Relaxed structures: Cd3ZnS3Te

Films of Cd3ZnS3Te with (11-20) faces were cut to different thicknesses. Each has the bulk's composition, and bare surfaces. Indices refer to the conventional cell of the ordered crystal (P3m1). The in-plane lattice was held at the bulk's, and all atoms relaxed.

The (11-20) surface of Cd3ZnS3Te (P3m1), 4.1 Å film, relaxed in HSE06:
16
Lattice="13.8348 0 0 0 7.2578 0 0 0 15.0672" pbc="T T F"
Te 4.416 1.24 5.891
S 11.487 1.111 6.408
S 8.015 5.989 6.427
S 0.793 6.171 6.718
Cd 6.898 0.854 7.041
Zn 13.601 0.887 7.193
Cd 10.344 6.326 7.168
Cd 3.188 6.454 7.29
Cd 3.188 2.825 7.778
Cd 10.344 2.697 7.9
Zn 13.601 4.516 7.874
Cd 6.898 4.483 8.026
S 0.793 2.542 8.349
S 8.015 2.36 8.641
S 11.487 4.74 8.659
Te 4.416 4.869 9.176

The (11-20) surface of Cd3ZnS3Te (P3m1), 4.1 Å film, relaxed in PBEsol:
16
Lattice="13.7311 0 0 0 7.161 0 0 0 15.0672" pbc="T T F"
Te 4.39 1.195 5.895
S 11.408 1.089 6.391
S 7.964 5.927 6.406
S 0.781 6.097 6.708
Cd 6.845 0.861 7.072
Zn 13.493 0.887 7.203
Cd 10.266 6.235 7.193
Cd 3.156 6.354 7.317
Cd 3.156 2.773 7.75
Cd 10.266 2.655 7.875
Zn 13.493 4.467 7.864
Cd 6.845 4.442 7.995
S 0.781 2.516 8.359
S 7.964 2.346 8.661
S 11.408 4.67 8.677
Te 4.39 4.775 9.173

The (11-20) surface of Cd3ZnS3Te (P3m1), 4.1 Å film, relaxed in r2SCAN:
16
Lattice="13.8256 0 0 0 7.2351 0 0 0 15.0672" pbc="T T F"
Te 4.417 1.235 5.879
S 11.489 1.108 6.395
S 8.017 5.958 6.413
S 0.784 6.158 6.738
Cd 6.891 0.843 7.049
Zn 13.584 0.888 7.194
Cd 10.339 6.306 7.178
Cd 3.184 6.444 7.308
Cd 3.184 2.826 7.759
Cd 10.339 2.689 7.889
Zn 13.584 4.505 7.873
Cd 6.891 4.461 8.018
S 0.784 2.541 8.33
S 8.017 2.341 8.654
S 11.489 4.725 8.672
Te 4.417 4.852 9.188

The (11-20) surface of Cd3ZnS3Te (P3m1), 6.2 Å film, relaxed in HSE06:
24
Lattice="13.8348 0 0 0 7.2578 0 0 0 17.1344" pbc="T T F"
Te 4.311 1.484 5.998
S 11.468 1.303 6.43
S 8.02 5.894 6.394
S 0.614 6.042 6.612
Cd 3.039 6.433 6.718
Cd 6.851 0.777 6.796
Cd 10.38 6.399 6.832
Zn 13.589 0.852 7.057
Cd 3.35 2.307 8.567
S 7.986 2.257 8.567
S 0.718 2.402 8.567
Cd 10.598 2.393 8.567
Cd 7.355 4.752 8.567
S 11.416 4.836 8.567
Te 4.447 4.904 8.567
Zn 13.812 4.874 8.567
Zn 13.589 0.852 10.078
Cd 6.851 0.777 10.338
Cd 10.38 6.399 10.302
Cd 3.039 6.433 10.416
S 0.614 6.042 10.522
S 11.468 1.303 10.704
S 8.02 5.894 10.74
Te 4.311 1.484 11.136

The (11-20) surface of Cd3ZnS3Te (P3m1), 6.2 Å film, relaxed in PBEsol:
24
Lattice="13.7311 0 0 0 7.161 0 0 0 17.1344" pbc="T T F"
Te 4.284 1.48 6.017
S 11.394 1.302 6.435
S 7.967 5.797 6.395
S 0.602 5.955 6.628
Cd 6.783 0.742 6.846
Cd 3.004 6.374 6.788
Cd 10.295 6.334 6.887
Zn 13.478 0.832 7.11
Cd 3.32 2.25 8.567
S 7.935 2.229 8.567
Cd 10.515 2.345 8.567
S 0.717 2.393 8.567
Cd 7.311 4.702 8.567
Te 4.432 4.82 8.567
S 11.346 4.757 8.567
Zn 13.716 4.803 8.567
Zn 13.478 0.832 10.024
Cd 10.295 6.334 10.247
Cd 6.783 0.742 10.289
Cd 3.004 6.374 10.347
S 0.602 5.955 10.506
S 11.394 1.302 10.699
S 7.967 5.797 10.74
Te 4.284 1.48 11.118

The (11-20) surface of Cd3ZnS3Te (P3m1), 6.2 Å film, relaxed in r2SCAN:
24
Lattice="13.8256 0 0 0 7.2351 0 0 0 17.1344" pbc="T T F"
Te 4.305 1.491 5.991
S 11.479 1.311 6.427
S 8.024 5.858 6.386
S 0.599 6.027 6.626
Cd 3.024 6.43 6.748
Cd 6.828 0.747 6.812
Cd 10.375 6.395 6.85
Zn 13.574 0.846 7.088
S 7.987 2.232 8.567
Cd 3.35 2.296 8.567
S 0.715 2.407 8.567
Cd 10.593 2.38 8.567
Cd 7.375 4.729 8.567
S 11.417 4.816 8.567
Te 4.462 4.893 8.567
Zn 13.796 4.857 8.567
Zn 13.574 0.846 10.046
Cd 6.828 0.747 10.322
Cd 10.375 6.395 10.285
Cd 3.024 6.43 10.387
S 0.599 6.027 10.508
S 11.479 1.311 10.708
S 8.024 5.858 10.749
Te 4.305 1.491 11.144

The (11-20) surface of Cd3ZnS3Te (P3m1), 8.3 Å film, relaxed in HSE06:
32
Lattice="13.8348 0 0 0 7.2578 0 0 0 19.2016" pbc="T T F"
Te 4.316 1.401 5.78
S 11.467 1.251 6.391
S 8.01 5.964 6.408
S 0.618 6.08 6.723
Cd 3.047 6.468 6.814
Cd 6.8 0.825 6.851
Cd 10.356 6.4 6.985
Zn 13.535 0.857 7.198
Cd 3.241 2.353 8.209
Cd 10.562 2.424 8.408
S 7.988 2.315 8.54
Cd 7.246 4.765 8.468
S 0.682 2.431 8.607
S 11.42 4.822 8.649
Zn 13.81 4.839 8.578
Te 4.385 4.868 8.618
Te 4.385 1.239 10.584
S 11.42 1.194 10.553
Zn 13.81 1.21 10.623
S 0.682 6.06 10.594
Cd 7.246 1.136 10.734
S 7.988 5.944 10.662
Cd 10.562 6.052 10.793
Cd 3.241 5.982 10.992
Zn 13.535 4.486 12.004
Cd 10.356 2.771 12.217
Cd 3.047 2.839 12.388
Cd 6.8 4.454 12.351
S 0.618 2.451 12.479
S 8.01 2.335 12.794
S 11.467 4.88 12.811
Te 4.316 5.03 13.421

The (11-20) surface of Cd3ZnS3Te (P3m1), 8.3 Å film, relaxed in PBEsol:
32
Lattice="13.7311 0 0 0 7.161 0 0 0 19.2016" pbc="T T F"
Te 4.292 1.381 5.793
S 11.388 1.242 6.405
S 7.954 5.873 6.431
S 0.612 5.998 6.768
Cd 6.731 0.798 6.907
Cd 3.018 6.419 6.917
Cd 10.268 6.334 7.062
Zn 13.418 0.842 7.254
Cd 3.209 2.3 8.201
Cd 10.482 2.379 8.422
S 7.935 2.29 8.547
Cd 7.19 4.714 8.491
S 0.68 2.413 8.617
Zn 13.717 4.775 8.613
S 11.352 4.748 8.669
Te 4.359 4.784 8.655
Te 4.359 1.203 10.547
S 11.352 1.167 10.533
Zn 13.717 1.195 10.589
S 0.68 5.993 10.585
Cd 7.19 1.133 10.711
S 7.935 5.87 10.654
Cd 10.482 5.96 10.779
Cd 3.209 5.88 11.001
Zn 13.418 4.422 11.948
Cd 10.268 2.753 12.14
Cd 3.018 2.838 12.285
Cd 6.731 4.379 12.294
S 0.612 2.418 12.434
S 7.954 2.293 12.771
S 11.388 4.822 12.796
Te 4.292 4.961 13.408

The (11-20) surface of Cd3ZnS3Te (P3m1), 8.3 Å film, relaxed in r2SCAN:
32
Lattice="13.8256 0 0 0 7.2351 0 0 0 19.2016" pbc="T T F"
Te 4.309 1.398 5.766
S 11.477 1.255 6.383
S 8.013 5.936 6.408
S 0.607 6.066 6.755
Cd 6.775 0.804 6.868
Cd 3.035 6.469 6.857
Cd 10.35 6.398 7.018
Zn 13.517 0.853 7.226
Cd 3.233 2.335 8.201
Cd 10.559 2.414 8.403
S 7.991 2.298 8.536
Cd 7.252 4.747 8.474
S 0.675 2.432 8.608
Te 4.39 4.846 8.626
Zn 13.799 4.827 8.6
S 11.425 4.804 8.661
S 11.425 1.187 10.54
Te 4.39 1.228 10.575
Zn 13.799 1.209 10.602
S 0.675 6.049 10.594
Cd 7.252 1.129 10.728
S 7.991 5.916 10.666
Cd 10.559 6.032 10.799
Cd 3.233 5.952 11
Zn 13.517 4.471 11.975
Cd 10.35 2.78 12.184
Cd 3.035 2.852 12.344
Cd 6.775 4.421 12.334
S 0.607 2.448 12.447
S 8.013 2.319 12.794
S 11.477 4.872 12.818
Te 4.309 5.016 13.435

The (11-20) surface of Cd3ZnS3Te (P3m1), 10.3 Å film, relaxed in HSE06:
40
Lattice="13.8348 0 0 0 7.2578 0 0 0 21.2688" pbc="T T F"
Te 4.292 1.453 5.766
S 11.461 1.289 6.445
S 7.997 5.967 6.388
Cd 2.996 6.489 6.658
Cd 6.774 0.821 6.812
S 0.578 6.083 6.762
Cd 10.343 6.42 6.923
Zn 13.519 0.863 7.254
Cd 3.237 2.338 8.251
Te 4.406 4.864 8.369
S 7.97 2.32 8.513
Cd 10.548 2.399 8.507
Cd 7.265 4.781 8.484
S 11.41 4.806 8.562
Zn 13.788 4.844 8.646
S 0.677 2.434 8.676
Cd 7.169 1.137 10.634
S 11.434 1.201 10.634
Zn 13.82 1.212 10.634
Te 4.326 1.256 10.634
S 0.626 6.043 10.634
Cd 3.183 5.954 10.634
S 8.03 5.975 10.634
Cd 10.598 6.033 10.634
S 0.677 2.434 12.593
Zn 13.788 4.844 12.623
S 11.41 4.806 12.707
S 7.97 2.32 12.756
Cd 10.548 2.399 12.761
Cd 7.265 4.781 12.784
Te 4.406 4.864 12.9
Cd 3.237 2.338 13.018
Zn 13.519 0.863 14.015
Cd 10.343 6.42 14.345
Cd 6.774 0.821 14.457
S 0.578 6.083 14.507
Cd 2.996 6.489 14.611
S 11.461 1.289 14.824
S 7.997 5.967 14.881
Te 4.292 1.453 15.503

The (11-20) surface of Cd3ZnS3Te (P3m1), 10.3 Å film, relaxed in PBEsol:
40
Lattice="13.7311 0 0 0 7.161 0 0 0 21.2688" pbc="T T F"
Te 4.269 1.449 5.805
S 7.941 5.873 6.419
S 11.384 1.284 6.477
S 0.563 6 6.812
Cd 2.959 6.447 6.764
Cd 6.704 0.788 6.886
Cd 10.254 6.355 7.011
Zn 13.403 0.849 7.331
Cd 3.203 2.292 8.269
Te 4.385 4.791 8.397
S 7.916 2.287 8.539
Cd 10.464 2.353 8.538
Cd 7.213 4.723 8.514
S 11.341 4.729 8.587
S 0.674 2.414 8.71
Zn 13.691 4.775 8.681
Cd 7.107 1.12 10.634
Te 4.294 1.244 10.634
S 11.367 1.182 10.634
Zn 13.727 1.183 10.634
Cd 3.157 5.867 10.634
S 7.984 5.896 10.634
Cd 10.526 5.946 10.634
S 0.623 5.967 10.634
S 0.674 2.414 12.559
Zn 13.691 4.775 12.587
S 7.916 2.287 12.73
Cd 10.464 2.353 12.731
S 11.341 4.729 12.682
Cd 7.213 4.723 12.755
Te 4.385 4.791 12.872
Cd 3.203 2.292 13
Zn 13.403 0.849 13.937
Cd 10.254 6.355 14.258
Cd 6.704 0.788 14.383
S 0.563 6 14.457
Cd 2.959 6.447 14.505
S 11.384 1.284 14.791
S 7.941 5.873 14.85
Te 4.269 1.449 15.464

The (11-20) surface of Cd3ZnS3Te (P3m1), 10.3 Å film, relaxed in r2SCAN:
40
Lattice="13.8256 0 0 0 7.2351 0 0 0 21.2688" pbc="T T F"
Te 4.286 1.456 5.756
S 11.473 1.296 6.449
S 8 5.938 6.386
Cd 2.982 6.494 6.699
Cd 6.748 0.796 6.832
S 0.566 6.071 6.797
Cd 10.336 6.419 6.953
Zn 13.502 0.861 7.296
Cd 3.228 2.327 8.245
Te 4.416 4.849 8.371
S 7.97 2.299 8.515
Cd 10.542 2.387 8.515
Cd 7.274 4.759 8.489
S 11.413 4.786 8.567
S 0.671 2.436 8.692
Zn 13.774 4.829 8.665
Cd 7.156 1.127 10.634
S 11.442 1.197 10.634
Zn 13.814 1.207 10.634
Te 4.317 1.254 10.634
Cd 3.175 5.924 10.634
S 0.617 6.027 10.634
S 8.035 5.951 10.634
Cd 10.599 6.013 10.634
S 0.671 2.436 12.577
Zn 13.774 4.829 12.604
S 11.413 4.786 12.702
S 7.97 2.299 12.754
Cd 10.542 2.387 12.753
Cd 7.274 4.759 12.78
Te 4.416 4.849 12.898
Cd 3.228 2.327 13.024
Zn 13.502 0.861 13.973
Cd 10.336 6.419 14.316
Cd 6.748 0.796 14.436
S 0.566 6.071 14.472
Cd 2.982 6.494 14.57
S 11.473 1.296 14.82
S 8 5.938 14.883
Te 4.286 1.456 15.513
